Relaxed structures: Ag2Al

Films of Ag2Al with (010) faces were cut to different thicknesses. Each has the bulk's composition, and bare surfaces. Indices refer to the conventional cell of the ordered crystal (Cm). On the hexagonal axes of the simpler crystal in which Al and Ag aren't told apart, (010) is of the type {11-20}. The in-plane lattice was held at the bulk's, and all atoms relaxed.

Ag2Al (Cm), relaxed in r2SCAN:
{"group": "Cm", "cell": {"a": 10.396, "b": 2.914, "c": 6.743, "beta": 102.95}, "sites": [["Ag", "2a", 0.0013, 0, 0.9969], ["Ag", "2a", 0.0593, 0, 0.593], ["Ag", "2a", 0.183, 0.5, 0.3082], ["Ag", "2a", 0.3354, 0, 0.6604], ["Al", "2a", 0.2201, 0.5, 0.9206], ["Al", "2a", 0.4009, 0, 0.2743]]}

Ag2Al (Cm), relaxed in PBEsol:
{"group": "Cm", "cell": {"a": 10.292, "b": 2.907, "c": 6.673, "beta": 102.67}, "sites": [["Ag", "2a", 0.0603, 0, 0.5932], ["Ag", "2a", 0.1837, 0.5, 0.3074], ["Ag", "2a", 0.3366, 0, 0.6609], ["Ag", "2a", 0.4998, 0.5, 0.9978], ["Al", "2a", 0.2174, 0.5, 0.9166], ["Al", "2a", 0.4022, 0, 0.2775]]}

The (010) surface of Ag2Al (Cm), 4.4 Å film, relaxed in r2SCAN:
18
Lattice="6.7426 -0.0159 0 -2.3055 10.1372 0 0 0 15.9072" pbc="T T F"
Ag 2.035 1.665 6.523
Ag -1.099 5.124 6.539
Ag 2.827 8.418 6.498
Al 4.618 0.899 6.583
Ag 1.674 4.426 6.557
Al -1.397 7.798 6.579
Ag 0.083 0.074 7.954
Al -0.118 2.797 7.954
Ag 3.987 3.257 7.954
Al 3.485 6.076 7.954
Ag 0.846 6.744 7.954
Ag 0.481 9.434 7.954
Al 4.618 0.899 9.324
Al -1.397 7.798 9.328
Ag 2.035 1.665 9.384
Ag 1.674 4.426 9.35
Ag -1.099 5.124 9.368
Ag 2.827 8.418 9.409

The (010) surface of Ag2Al (Cm), 4.4 Å film, relaxed in PBEsol:
18
Lattice="6.6728 0.0004 0 -2.2573 10.0406 0 0 0 15.9072" pbc="T T F"
Ag 2.009 1.651 6.541
Ag 2.817 8.323 6.525
Al 4.564 0.89 6.575
Ag 1.678 4.395 6.56
Ag -1.086 5.083 6.554
Al -1.336 7.749 6.566
Ag 0.071 0.084 7.954
Al -0.087 2.805 7.954
Ag 3.956 3.221 7.954
Al 3.448 6.015 7.954
Ag 0.835 6.68 7.954
Ag 0.501 9.354 7.954
Al 4.564 0.89 9.332
Ag 1.678 4.395 9.347
Al -1.336 7.749 9.341
Ag 2.009 1.651 9.366
Ag -1.086 5.083 9.353
Ag 2.817 8.323 9.382

The (010) surface of Ag2Al (Cm), 5.8 Å film, relaxed in r2SCAN:
24
Lattice="6.7426 -0.0159 0 -2.3055 10.1372 0 0 0 17.3609" pbc="T T F"
Ag 2.05 1.657 6.497
Ag 1.663 4.414 6.54
Ag -1.065 5.164 6.603
Ag 2.815 8.375 6.624
Al 4.577 0.915 6.722
Al -1.367 7.801 6.994
Al -0.147 2.786 7.548
Ag 0.076 0.102 7.834
Ag 3.971 3.283 7.829
Al 3.44 6.005 7.775
Ag 0.873 6.729 7.916
Ag 0.501 9.463 7.87
Ag 2.026 1.661 9.445
Ag 1.654 4.395 9.491
Ag -1.077 5.171 9.527
Ag 2.818 8.352 9.531
Al 4.593 0.937 9.586
Al -1.3 7.854 9.813
Al -0.215 2.732 10.367
Al 3.424 5.983 10.639
Ag 3.968 3.306 10.737
Ag 0.087 0.096 10.758
Ag 0.51 9.482 10.821
Ag 0.897 6.726 10.864

The (010) surface of Ag2Al (Cm), 5.8 Å film, relaxed in PBEsol:
24
Lattice="6.6728 0.0004 0 -2.2573 10.0406 0 0 0 17.3609" pbc="T T F"
Ag 2.026 1.642 6.519
Ag 1.668 4.38 6.537
Ag -1.044 5.118 6.614
Al 4.526 0.908 6.714
Ag 2.8 8.298 6.653
Al -1.322 7.749 6.946
Al -0.116 2.787 7.579
Ag 3.939 3.25 7.841
Al 3.412 5.944 7.771
Ag 0.068 0.107 7.853
Ag 0.869 6.665 7.929
Ag 0.516 9.378 7.893
Ag 1.998 1.645 9.432
Ag 1.645 4.357 9.468
Ag -1.061 5.128 9.508
Ag 2.81 8.271 9.52
Al 4.541 0.924 9.59
Al -1.244 7.807 9.782
Al -0.193 2.728 10.415
Al 3.397 5.928 10.647
Ag 0.085 0.098 10.746
Ag 3.929 3.278 10.707
Ag 0.897 6.663 10.842
Ag 0.539 9.401 10.824

The (010) surface of Ag2Al (Cm), 7.3 Å film, relaxed in r2SCAN:
30
Lattice="6.7426 -0.0159 0 -2.3055 10.1372 0 0 0 18.8145" pbc="T T F"
Ag 2.016 1.656 6.537
Ag 2.818 8.394 6.508
Al 4.597 0.95 6.604
Ag 1.654 4.404 6.586
Ag -1.082 5.12 6.563
Al -1.353 7.774 6.642
Al 3.48 6.074 7.849
Ag 0.062 0.025 7.872
Al -0.138 2.779 7.862
Ag 3.953 3.264 7.87
Ag 0.837 6.745 7.881
Ag 0.516 9.469 7.872
Al 4.668 1.008 9.407
Ag 1.954 1.649 9.407
Ag 1.74 4.467 9.407
Ag -1.109 5.092 9.407
Al -1.283 7.882 9.407
Ag 2.774 8.329 9.407
Ag 0.062 0.025 10.942
Ag 3.953 3.264 10.945
Ag 0.837 6.745 10.934
Ag 0.516 9.469 10.943
Al -0.138 2.779 10.953
Al 3.48 6.074 10.966
Al 4.597 0.95 12.21
Ag 1.654 4.404 12.229
Al -1.353 7.774 12.172
Ag 2.016 1.656 12.278
Ag -1.082 5.12 12.251
Ag 2.818 8.394 12.306

The (010) surface of Ag2Al (Cm), 7.3 Å film, relaxed in PBEsol:
30
Lattice="6.6728 0.0004 0 -2.2573 10.0406 0 0 0 18.8145" pbc="T T F"
Ag 2.811 8.306 6.547
Al 4.54 0.93 6.585
Ag 1.998 1.651 6.555
Ag 1.669 4.378 6.58
Ag -1.064 5.077 6.579
Al -1.304 7.727 6.629
Al -0.104 2.795 7.847
Ag 0.05 0.048 7.883
Ag 3.928 3.226 7.892
Al 3.447 6 7.851
Ag 0.835 6.676 7.897
Ag 0.531 9.382 7.874
Al 4.598 0.986 9.407
Ag 1.927 1.629 9.407
Ag 1.716 4.413 9.407
Ag -1.099 5.058 9.407
Al -1.227 7.846 9.407
Ag 2.772 8.247 9.407
Ag 0.05 0.048 10.931
Ag 3.928 3.226 10.923
Ag 0.835 6.676 10.917
Ag 0.531 9.382 10.94
Al -0.104 2.795 10.967
Al 3.447 6 10.963
Al 4.54 0.93 12.23
Ag 1.669 4.378 12.235
Ag -1.064 5.077 12.236
Al -1.304 7.727 12.185
Ag 1.998 1.651 12.26
Ag 2.811 8.306 12.267

The (010) surface of Ag2Al (Cm), 8.7 Å film, relaxed in r2SCAN:
36
Lattice="6.7426 -0.0159 0 -2.3055 10.1372 0 0 0 20.2681" pbc="T T F"
Ag 2.011 1.658 6.496
Al 4.548 0.911 6.624
Ag 1.657 4.41 6.589
Ag -1.072 5.143 6.609
Ag 2.812 8.374 6.566
Al -1.344 7.8 6.774
Al -0.154 2.781 7.746
Ag 3.959 3.263 7.84
Ag 0.052 0.055 7.857
Al 3.48 6.04 7.87
Ag 0.844 6.737 7.919
Ag 0.496 9.465 7.883
Al 4.657 1.001 9.422
Ag 1.967 1.669 9.376
Ag 1.73 4.458 9.441
Ag 2.8 8.315 9.436
Ag -1.102 5.089 9.456
Al -1.259 7.873 9.56
Al -0.106 2.804 10.708
Ag 0.05 0.021 10.812
Ag 3.953 3.246 10.832
Al 3.504 6.07 10.846
Ag 0.577 9.526 10.827
Ag 0.814 6.737 10.892
Ag 1.997 1.669 12.349
Al 4.633 0.972 12.398
Ag 1.649 4.396 12.385
Ag -1.101 5.124 12.411
Ag 2.806 8.332 12.428
Al -1.307 7.849 12.523
Al -0.191 2.731 13.494
Al 3.395 5.98 13.644
Ag 0.08 0.074 13.66
Ag 3.964 3.305 13.702
Ag 0.504 9.478 13.679
Ag 0.858 6.727 13.772

The (010) surface of Ag2Al (Cm), 8.7 Å film, relaxed in PBEsol:
36
Lattice="6.6728 0.0004 0 -2.2573 10.0406 0 0 0 20.2681" pbc="T T F"
Ag 1.997 1.644 6.532
Al 4.506 0.899 6.627
Ag 1.664 4.375 6.579
Ag -1.052 5.098 6.619
Ag 2.807 8.298 6.61
Al -1.3 7.744 6.758
Al -0.117 2.789 7.743
Al 3.439 5.97 7.848
Ag 0.047 0.07 7.892
Ag 3.937 3.229 7.87
Ag 0.846 6.672 7.934
Ag 0.515 9.376 7.905
Al 4.586 0.98 9.436
Ag 1.944 1.645 9.39
Ag 1.709 4.405 9.425
Ag -1.097 5.07 9.449
Ag 2.794 8.235 9.448
Al -1.209 7.841 9.553
Al -0.081 2.821 10.715
Ag 0.032 0.049 10.819
Ag 3.923 3.215 10.82
Al 3.457 6.001 10.832
Ag 0.581 9.425 10.843
Ag 0.816 6.665 10.878
Ag 1.974 1.652 12.334
Al 4.567 0.95 12.42
Ag 1.644 4.356 12.363
Ag -1.082 5.09 12.376
Ag 2.808 8.249 12.398
Al -1.246 7.809 12.526
Al -0.171 2.724 13.51
Ag 0.076 0.078 13.649
Al 3.377 5.919 13.641
Ag 3.936 3.278 13.659
Ag 0.868 6.665 13.736
Ag 0.536 9.395 13.69
